Relaxed structures: ScN

In ScN, every Sc atom was replaced by Ti or Ga. Each began in the structure of ScN, and the atoms and the lattice relaxed within its symmetry.

GaN (Fm-3m), held on the lattice of ScN, relaxed in PBE (Quantum ESPRESSO):
{"group": "Fm-3m", "cell": {"a": 4.511}, "sites": [["Ga", "4a", 0, 0, 0], ["N", "4b", 0, 0, 0.5]]}
